Computed properties of ZnGa2SeS3 (Cm)

This crystal was built from ZnGa2Se4 (I-42m) by replacing 75% of the Se by S in an ordered pattern.

The geometry is from HSE06 (our DFT code, 420 eV cutoff) under symmetry constraints. Values from r2SCAN (our DFT code) and the hybrid HISS+SOC (our DFT code) follow a separate relaxation.

Computing times, on virtual CPUs of a shared AMD EPYC server
Method | k-points | One run
HSE06 (our DFT code) | 4×4×4 | 2.2 min on 1 CPU
r2SCAN (our DFT code) | 6×6×6 | 86 s on 1 CPU
SCAN+rVV10 (VASP) | 6×6×6 | not given
r2SCAN+D4 (our DFT code) | 6×6×6 | 44 s on 1 CPU
HISS+SOC (our DFT code) | 3×3×3 | 4.7 min on 2 CPUs
One run is the wall time to compute the 7-atom cell from scratch, at fixed geometry with those k-points, plus any analysis of its bands, orbitals and charges, which differs between methods. Semilocal runs correct the energies, forces and stresses of HSE06 (our DFT code) and HISS+SOC (our DFT code) for a coarse k-mesh, and a single run's time leaves them out.

The formation energy's elemental references include the S8 molecule. HISS is a doubly range-separated hybrid on PBE, with exact exchange only at middle range.

data_ZnGa2SeS3
_symmetry_space_group_name_H-M 'Cm'
_symmetry_Int_Tables_number 8
_cell_length_a 7.412
_cell_length_b 7.505
_cell_length_c 6.592
_cell_angle_alpha 90
_cell_angle_beta 123.26
_cell_angle_gamma 90
loop_
_atom_site_label
_atom_site_fract_x
_atom_site_fract_y
_atom_site_fract_z
Zn1 0.991 0 0.9951
Ga1 0.0018 0.247 0.504
S1 0.8713 0 0.2584
S2 0.3732 0.2421 0.752
Se1 0.3878 0 0.2345

Zn has 3 S at 2.34 to 2.35 and 1 Se at 2.46 Å; Ga has 3 S at 2.30 to 2.31 and 1 Se at 2.41 Å.

At 0 K, HSE06 finds no imaginary vibration at the zone centre. Its HSE06 energy of mixing from ZnGa2Se4 and ZnGa2S4 in the I-42m structure is +4 meV/atom.

Property | HSE06 | r2SCAN | HISS+SOC
Band gap (eV) | 2.67 | 2.11 | 3.23
Formation energy (eV/atom) | −0.836 | −0.865 | n/a
Volume per atom (Å³) | 21.90 | 21.60 | 21.44
Bulk modulus (GPa) | n/a | n/a | 53
Harmonic-mean electron mass (m_e) | n/a | 0.212 | 0.221
Harmonic-mean hole mass (m_e) | n/a | n/a | 0.46

In HSE06 the gap is direct.